Relaxed structures: CaSO4

Films of CaSO4 were cut with (001) or (100) faces. Each has the bulk's composition, and bare surfaces. The in-plane lattice was held at the bulk's, and all atoms relaxed.

CaSO4 (Cmcm), relaxed in r2SCAN+D3(BJ)-ATM:
{"group": "Cmcm", "cell": {"a": 6.975, "b": 6.183, "c": 6.986}, "sites": [["Ca", "4c", 0, 0.3515, 0.75], ["O", "8f", 0, 0.2954, 0.0808], ["O", "8g", 0.1708, 0.0103, 0.25], ["S", "4c", 0, 0.1518, 0.25]]}

The (001) surface of CaSO4 (Cmcm), 10.5 Å film, relaxed in r2SCAN:
18
Lattice="4.6788 0.0086 0 -0.5748 4.6433 0 0 0 22.3834" pbc="T T F"
O 2.833 3.212 6.507
O 3.73 0.727 7.613
O 0.257 3.791 7.613
S 3.45 3.911 7.633
Ca 1.456 1.65 7.729
O 2.91 3.299 8.88
O 1.233 1.398 10.01
S 0.643 0.729 11.192
O 3.851 0.875 11.192
Ca 2.69 3.049 11.192
O 0.388 3.93 11.192
O 1.233 1.398 12.373
O 2.91 3.299 13.503
Ca 1.456 1.65 14.654
O 3.73 0.727 14.77
O 0.257 3.791 14.77
S 3.45 3.911 14.751
O 2.833 3.212 15.877

The (001) surface of CaSO4 (Cmcm), 10.5 Å film, relaxed in PBEsol:
18
Lattice="4.6695 0 0 -0.5823 4.633 0 0 0 22.3834" pbc="T T F"
O 2.809 3.184 6.502
O 3.722 0.727 7.606
O 0.258 3.784 7.606
S 3.434 3.893 7.628
Ca 1.452 1.645 7.736
O 2.891 3.277 8.884
O 1.239 1.404 10.007
S 0.643 0.729 11.192
O 3.835 0.865 11.192
Ca 2.682 3.04 11.192
O 0.38 3.913 11.192
O 1.239 1.404 12.376
O 2.891 3.277 13.499
Ca 1.452 1.645 14.647
O 3.722 0.727 14.777
O 0.258 3.784 14.777
S 3.434 3.893 14.755
O 2.809 3.184 15.882

The (001) surface of CaSO4 (Cmcm), 10.5 Å film, relaxed in r2SCAN+D3(BJ)-ATM:
18
Lattice="4.6602 0.0112 0 -0.57 4.6252 0 0 0 22.3834" pbc="T T F"
O 2.829 3.207 6.515
O 3.718 0.737 7.628
O 0.267 3.781 7.628
S 3.443 3.902 7.645
Ca 1.451 1.645 7.738
O 2.9 3.288 8.889
O 1.223 1.386 10.011
S 0.634 0.718 11.192
O 3.824 0.866 11.192
Ca 2.675 3.032 11.192
O 0.382 3.902 11.192
O 1.223 1.386 12.372
O 2.9 3.288 13.494
Ca 1.451 1.645 14.645
S 3.443 3.902 14.739
O 3.718 0.737 14.755
O 0.267 3.781 14.755
O 2.829 3.207 15.868

The (100) surface of CaSO4 (Cmcm), 10.5 Å film, relaxed in r2SCAN+D3(BJ)-ATM:
36
Lattice="6.9856 0 0 0 6.1827 0 0 0 22.3971" pbc="T T F"
O 5.239 3.049 6.556
O 1.746 3.134 6.556
O 0.574 1.23 7.568
O 2.919 1.23 7.568
S 1.746 2.148 7.628
S 5.239 4.034 7.628
O 4.067 4.953 7.568
O 6.412 4.953 7.568
Ca 5.239 0.984 7.787
Ca 1.746 5.199 7.787
O 1.746 2.898 8.919
O 5.239 3.285 8.919
O 5.239 0.072 10.007
O 1.746 6.111 10.007
S 5.239 0.949 11.199
O 4.057 1.831 11.199
O 6.421 1.831 11.199
Ca 1.746 2.158 11.199
Ca 5.239 4.024 11.199
O 0.564 4.351 11.199
O 2.929 4.351 11.199
S 1.746 5.234 11.199
O 5.239 0.072 12.39
O 1.746 6.111 12.39
O 1.746 2.898 13.478
O 5.239 3.285 13.478
Ca 5.239 0.984 14.611
Ca 1.746 5.199 14.611
O 0.574 1.23 14.83
O 2.919 1.23 14.83
S 1.746 2.148 14.769
S 5.239 4.034 14.769
O 4.067 4.953 14.83
O 6.412 4.953 14.83
O 5.239 3.049 15.841
O 1.746 3.134 15.841
